Relaxed structures: V2SnPt2Se10

In V2SnPt2Se10, every Se atom was replaced by S or Te. Each began in the structure of V2SnPt2Se10, and the atoms and the lattice relaxed within its symmetry.

V2SnPt2Se10 (Cm), spin-polarized, relaxed in rVV10:
{"group": "Cm", "cell": {"a": 22.569, "b": 3.733, "c": 8.55, "beta": 108.46}, "sites": [["Pt", "2a", 0.0961, 0.5, 0.8087], ["Pt", "2a", 0.1974, 0, 0.5975], ["Se", "2a", 0.0238, 0.5, 0.2357], ["Se", "2a", 0.0834, 0, 0.5955], ["Se", "2a", 0.1096, 0, 0.0221], ["Se", "2a", 0.1797, 0.5, 0.3823], ["Se", "2a", 0.2105, 0.5, 0.8104], ["Se", "2a", 0.289, 0, 0.1442], ["Se", "2a", 0.3145, 0, 0.63], ["Se", "2a", 0.3813, 0.5, 0.9688], ["Se", "2a", 0.4261, 0.5, 0.4091], ["Se", "2a", 0.482, 0, 0.801], ["Sn", "2a", 0.3032, 0.5, 0.3873], ["V", "2a", 0.41, 0, 0.186], ["V", "2a", 0.4935, 0.5, 0.0213]]}

V2SnPt2S10 (Cm), spin-polarized, relaxed in r2SCAN+D3(BJ):
{"group": "Cm", "cell": {"a": 21.356, "b": 3.474, "c": 8.093, "beta": 106.04}, "sites": [["Pt", "2a", 0.0956, 0.5, 0.8036], ["Pt", "2a", 0.1973, 0, 0.5976], ["S", "2a", 0.0212, 0.5, 0.2258], ["S", "2a", 0.0858, 0, 0.5968], ["S", "2a", 0.1081, 0, 0.0106], ["S", "2a", 0.1821, 0.5, 0.3894], ["S", "2a", 0.2077, 0.5, 0.8034], ["S", "2a", 0.291, 0, 0.1594], ["S", "2a", 0.3115, 0, 0.6237], ["S", "2a", 0.3849, 0.5, 0.9803], ["S", "2a", 0.4229, 0.5, 0.4066], ["S", "2a", 0.4846, 0, 0.8039], ["Sn", "2a", 0.3026, 0.5, 0.3891], ["V", "2a", 0.4105, 0, 0.1906], ["V", "2a", 0.4943, 0.5, 0.0192]]}

V2SnPt2Te10 (Cm), spin-polarized, relaxed in r2SCAN+D3(BJ):
{"group": "Cm", "cell": {"a": 23.714, "b": 3.992, "c": 9.038, "beta": 109.49}, "sites": [["Pt", "2a", 0.303, 0.5, 0.4058], ["Pt", "2a", 0.4026, 0, 0.1911], ["Sn", "2a", 0.1961, 0, 0.612], ["Te", "2a", 0.0165, 0.5, 0.1922], ["Te", "2a", 0.0733, 0, 0.5908], ["Te", "2a", 0.1219, 0, 0.0366], ["Te", "2a", 0.185, 0.5, 0.3702], ["Te", "2a", 0.2137, 0.5, 0.8615], ["Te", "2a", 0.2899, 0, 0.1964], ["Te", "2a", 0.3202, 0, 0.6174], ["Te", "2a", 0.3907, 0.5, 0.9825], ["Te", "2a", 0.4163, 0.5, 0.4002], ["Te", "2a", 0.4731, 0, 0.7549], ["V", "2a", 0.0062, 0, 0.9716], ["V", "2a", 0.0915, 0.5, 0.8167]]}

V2SnPt2S10 (Cm), held on the lattice of V2SnPt2Se10, spin-polarized, relaxed in rVV10:
{"group": "Cm", "cell": {"a": 22.569, "b": 3.733, "c": 8.55, "beta": 108.47}, "sites": [["Pt", "2a", 0.0972, 0.5, 0.8051], ["Pt", "2a", 0.1966, 0, 0.5996], ["S", "2a", 0.0182, 0.5, 0.2121], ["S", "2a", 0.0881, 0, 0.6093], ["S", "2a", 0.1067, 0, 0.9992], ["S", "2a", 0.1808, 0.5, 0.4032], ["S", "2a", 0.2059, 0.5, 0.7958], ["S", "2a", 0.2941, 0, 0.1671], ["S", "2a", 0.307, 0, 0.6144], ["S", "2a", 0.3894, 0.5, 0.9872], ["S", "2a", 0.4205, 0.5, 0.3909], ["S", "2a", 0.4899, 0, 0.8169], ["Sn", "2a", 0.2993, 0.5, 0.3863], ["V", "2a", 0.4132, 0, 0.199], ["V", "2a", 0.4932, 0.5, 0.0137]]}

V2SnPt2S10 (Cm), held on the lattice of V2SnPt2Se10, spin-polarized, relaxed in r2SCAN+D3(BJ):
{"group": "Cm", "cell": {"a": 22.27, "b": 3.67, "c": 8.412, "beta": 107.35}, "sites": [["Pt", "2a", 0.303, 0.5, 0.4016], ["Pt", "2a", 0.4022, 0, 0.1969], ["S", "2a", 0.0082, 0.5, 0.1808], ["S", "2a", 0.0819, 0, 0.6052], ["S", "2a", 0.1104, 0, 0.0117], ["S", "2a", 0.1936, 0.5, 0.3884], ["S", "2a", 0.2071, 0.5, 0.8298], ["S", "2a", 0.2946, 0, 0.2078], ["S", "2a", 0.3172, 0, 0.5957], ["S", "2a", 0.3936, 0.5, 0.005], ["S", "2a", 0.4104, 0.5, 0.3908], ["S", "2a", 0.4825, 0, 0.7888], ["Sn", "2a", 0.1997, 0, 0.6123], ["V", "2a", 0.0065, 0, 0.9831], ["V", "2a", 0.0891, 0.5, 0.802]]}
